Relaxed structures: PdCu3N

In PdCu3N, one Pd atom in 8 was replaced by Pt or Pb. All runs used one cell of 40 atoms, in which the atoms and the lattice relaxed.

PdCu3N (Pm-3m), relaxed in r2SCAN (our DFT code):
{"group": "Pm-3m", "cell": {"a": 3.844}, "sites": [["Cu", "3c", 0, 0.5, 0.5], ["N", "1b", 0.5, 0.5, 0.5], ["Pd", "1a", 0, 0, 0]]}

PdCu3N (Pm-3m), relaxed in BEEF-vdW (VASP):
{"group": "Pm-3m", "cell": {"a": 3.922}, "sites": [["Cu", "3c", 0, 0.5, 0.5], ["N", "1b", 0.5, 0.5, 0.5], ["Pd", "1a", 0, 0, 0]]}

PdCu3N (Pm-3m), relaxed in r2SCAN+SOC (our DFT code):
{"group": "Pm-3m", "cell": {"a": 3.844}, "sites": [["Cu", "3c", 0, 0.5, 0.5], ["N", "1b", 0.5, 0.5, 0.5], ["Pd", "1a", 0, 0, 0]]}

PdCu3N (Pm-3m), relaxed in HSE06 (our DFT code):
{"group": "Pm-3m", "cell": {"a": 3.859}, "sites": [["Cu", "3c", 0, 0.5, 0.5], ["N", "1b", 0.5, 0.5, 0.5], ["Pd", "1a", 0, 0, 0]]}

Pt substituting for Pd in PdCu3N (Pm-3m), 1 in 8, relaxed in r2SCAN (our DFT code):
{"group": "Pm-3m", "cell": {"a": 7.688}, "sites": [["Cu", "12i", 0, 0.2489, 0.2489], ["Cu", "12j", 0.25, 0.25, 0.5], ["N", "8g", 0.2507, 0.2507, 0.2507], ["Pd", "1b", 0.5, 0.5, 0.5], ["Pd", "3c", 0, 0.5, 0.5], ["Pd", "3d", 0, 0, 0.5], ["Pt", "1a", 0, 0, 0]]}

Pt substituting for Pd in PdCu3N (Pm-3m), 1 in 8, relaxed in PBEsol (our DFT code):
{"group": "Pm-3m", "cell": {"a": 7.643}, "sites": [["Cu", "12i", 0, 0.2492, 0.2492], ["Cu", "12j", 0.25, 0.25, 0.5], ["N", "8g", 0.2506, 0.2506, 0.2506], ["Pd", "1b", 0.5, 0.5, 0.5], ["Pd", "3c", 0, 0.5, 0.5], ["Pd", "3d", 0, 0, 0.5], ["Pt", "1a", 0, 0, 0]]}

Pt substituting for Pd in PdCu3N (Pm-3m), 1 in 8, relaxed in BEEF-vdW (VASP):
{"group": "Pm-3m", "cell": {"a": 7.844}, "sites": [["Cu", "12i", 0, 0.2488, 0.2488], ["Cu", "12j", 0.2499, 0.2499, 0.5], ["N", "8g", 0.2507, 0.2507, 0.2507], ["Pd", "1b", 0.5, 0.5, 0.5], ["Pd", "3c", 0, 0.5, 0.5], ["Pd", "3d", 0, 0, 0.5], ["Pt", "1a", 0, 0, 0]]}

Pt substituting for Pd in PdCu3N (Pm-3m), 1 in 8, relaxed in r2SCAN+SOC (our DFT code):
{"group": "Pm-3m", "cell": {"a": 7.688}, "sites": [["Cu", "12i", 0, 0.2488, 0.2488], ["Cu", "12j", 0.25, 0.25, 0.5], ["N", "8g", 0.2507, 0.2507, 0.2507], ["Pd", "1b", 0.5, 0.5, 0.5], ["Pd", "3c", 0, 0.5, 0.5], ["Pd", "3d", 0, 0, 0.5], ["Pt", "1a", 0, 0, 0]]}

Pt substituting for Pd in PdCu3N (Pm-3m), 1 in 8, relaxed in HSE06 (our DFT code):
{"group": "Pm-3m", "cell": {"a": 7.718}, "sites": [["Cu", "12i", 0, 0.2489, 0.2489], ["Cu", "12j", 0.2499, 0.2499, 0.5], ["N", "8g", 0.2506, 0.2506, 0.2506], ["Pd", "1b", 0.5, 0.5, 0.5], ["Pd", "3c", 0, 0.5, 0.5], ["Pd", "3d", 0, 0, 0.5], ["Pt", "1a", 0, 0, 0]]}

Pb substituting for Pd in PdCu3N (Pm-3m), 1 in 8, relaxed in r2SCAN (our DFT code):
{"group": "Pm-3m", "cell": {"a": 7.752}, "sites": [["Cu", "12i", 0, 0.2594, 0.2594], ["Cu", "12j", 0.252, 0.252, 0.5], ["N", "8g", 0.2506, 0.2506, 0.2506], ["Pb", "1a", 0, 0, 0], ["Pd", "1b", 0.5, 0.5, 0.5], ["Pd", "3c", 0, 0.5, 0.5], ["Pd", "3d", 0, 0, 0.5]]}

Pb substituting for Pd in PdCu3N (Pm-3m), 1 in 8, relaxed in PBEsol (our DFT code):
{"group": "Pm-3m", "cell": {"a": 7.705}, "sites": [["Cu", "12i", 0, 0.2596, 0.2596], ["Cu", "12j", 0.2519, 0.2519, 0.5], ["N", "8g", 0.2504, 0.2504, 0.2504], ["Pb", "1a", 0, 0, 0], ["Pd", "1b", 0.5, 0.5, 0.5], ["Pd", "3c", 0, 0.5, 0.5], ["Pd", "3d", 0, 0, 0.5]]}

Pb substituting for Pd in PdCu3N (Pm-3m), 1 in 8, relaxed in BEEF-vdW (VASP):
{"group": "Pm-3m", "cell": {"a": 7.913}, "sites": [["Cu", "12i", 0, 0.2599, 0.2599], ["Cu", "12j", 0.252, 0.252, 0.5], ["N", "8g", 0.2503, 0.2503, 0.2503], ["Pb", "1a", 0, 0, 0], ["Pd", "1b", 0.5, 0.5, 0.5], ["Pd", "3c", 0, 0.5, 0.5], ["Pd", "3d", 0, 0, 0.5]]}

Pb substituting for Pd in PdCu3N (Pm-3m), 1 in 8, relaxed in r2SCAN+SOC (our DFT code):
{"group": "Pm-3m", "cell": {"a": 7.752}, "sites": [["Cu", "12i", 0, 0.2593, 0.2593], ["Cu", "12j", 0.2521, 0.2521, 0.5], ["N", "8g", 0.2508, 0.2508, 0.2508], ["Pb", "1a", 0, 0, 0], ["Pd", "1b", 0.5, 0.5, 0.5], ["Pd", "3c", 0, 0.5, 0.5], ["Pd", "3d", 0, 0, 0.5]]}

Pb substituting for Pd in PdCu3N (Pm-3m), 1 in 8, relaxed in HSE06 (our DFT code):
{"group": "Pm-3m", "cell": {"a": 7.778}, "sites": [["Cu", "12i", 0, 0.2584, 0.2584], ["Cu", "12j", 0.252, 0.252, 0.5], ["N", "8g", 0.2509, 0.2509, 0.2509], ["Pb", "1a", 0, 0, 0], ["Pd", "1b", 0.5, 0.5, 0.5], ["Pd", "3c", 0, 0.5, 0.5], ["Pd", "3d", 0, 0, 0.5]]}
